Tetragonal Mg9GdPb4 from first principles

The starting structure is that of SrCu9Sn4 (I4/mcm), with Sr replaced by Gd, Cu replaced by Mg, and Sn replaced by Pb.

Method
VASP relaxed the atoms and the lattice in PBE+U, with PBE PAW potentials (Mg, Gd, Pb_d), a 520 eV cutoff, Gaussian smearing of 0.1 eV, U = 6 eV on Gd f and 4×4×4 k-points along the computed cell's own vectors. The spins are collinear and spin–orbit coupling is left out, so no moment has an orbital part. An atom's moment is the part within a sphere round it, so the atoms' moments needn't add up to the cell's. In a test, a search of spin orders like the one below ended with antiparallel spins for three in four known antiferromagnets, and with parallel ones for seven in eight ferromagnets.

Computing times, on virtual CPUs of a shared server
Method | k-points | Work | Runs | Total CPU time
PBE+U (VASP) | 4×4×4 | 1 cell of 28 atoms, relaxed | 4 | 16 h
A total includes any relaxation, mostly from another method's geometry, and further runs for band edges, spin states, other properties or references, whose cells and meshes can differ.

A machine-learned potential finds that the relaxed structure, once disturbed, distorts and gains about 13 meV per atom or more. The PBE+U formation energy is against the pure elements, each relaxed by the same method, and has no fitted corrections. In a test on known compounds, such values lay typically 0.05 eV per atom from measured enthalpies, and over 0.18 in one case of ten. It doesn't show whether the crystal is stable against other compounds.

Structure
The crystal is tetragonal, I4/mcm (No. 140), with a = 9.876 Å, c = 15.089 Å. These and the sites are of the conventional cell, and the computed one has 28 atoms.

Element | Site | Position | Spin moment in PBE+U (μB)
Mg | 16l | 0.3813, 0.1187, 0.1791 | 0.00
Mg | 16k | 0.2037, 0.0653, 0 | 0.00
Mg | 4d | 0, 1/2, 0 | 0.00
Gd | 4a | 0, 0, 1/4 | 7.10
Pb | 16l | 0.1785, 0.3215, 0.1286 | −0.01

Results
Net spin moment of the 28-atom cell: PBE+U gives 15.67 μB
Formation energy: PBE+U gives 0.008 eV/atom
Volume: PBE+U gives 26.28 Å³ per atom

In PBE+U the state given has parallel spins, and no gap or one of under 0.1 eV. Its spins started with sizes of 7 μB on Gd. The crystal was first relaxed from a start with parallel spins, and one other pattern of signs was then tried at that geometry. The first state is the one given. The other had antiparallel spins that cancel, and lay 24 meV per atom of Gd above it. An order that wasn't tried may lie lower. The relaxation kept the symmetry of the atoms and their starting spins. Any distortions of under 0.02 Å were then averaged out.